Computed properties of Li2AlBZrO6 (R3m)

Li2AlBZrO6 was modelled from K2B2ZrO6 (R-3m) by replacing 50% of the B by Al in an ordered pattern, then replacing K by Li.

Structure relaxed by PBE in the program VASP. Also run on that structure: the hybrid PBE0@PBE (GPAW). Relaxed separately: the machine-learned potential MACE-MPA-0.

Computing times, on virtual CPUs of a shared server
Method | k-points | One run
PBE (VASP) | 5×5×5 | not given
PBE0@PBE (GPAW) | 3×3×3 | 1.8 min on 2 CPUs
MACE-MPA-0 | n/a | under 1 s on 1 CPU
One run is the wall time to compute the 11-atom cell from scratch, at fixed geometry with those k-points, plus any analysis of its bands, orbitals and charges, which differs between methods.

A machine-learned potential finds that this structure, once disturbed, distorts and gains at least 191 meV per atom.

The crystal is trigonal (R3m). Its primitive cell in POSCAR format:
Li2AlBZrO6
1.0
2.744 4.7527 0
-2.744 4.7527 0
0 -3.1684 5.4367
Al B O Li Zr
1 1 6 2 1
Direct
0.4211 0.4211 0.2633
0.5934 0.5934 0.7803
0.2413 0.7708 0.2534
0.7384 0.7384 0.7746
0.2979 0.7384 0.7746
0.7384 0.2979 0.7746
0.2413 0.2413 0.2534
0.7708 0.2413 0.2534
0.1622 0.1622 0.4867
0.8003 0.8003 0.401
0.9948 0.9948 0.9844

Property | Method and value
Band gap (eV) | PBE gives 3.14, PBE0@PBE gives 5.46
Formation energy (eV/atom) | PBE gives −2.491, MACE-MPA-0 gives −2.603
Volume per atom (Å³) | PBE gives 12.89, MACE-MPA-0 gives 12.72
Harmonic-mean electron mass (m_e) | PBE gives 0.566

In PBE the gap is direct; the valence edge is mainly O p. In Quantum ESPRESSO, PBE gives a volume per atom of 13.28 Å³.

At 0 K, PBE finds it unstable, with imaginary vibration at the zone centre (down to 229i cm⁻¹).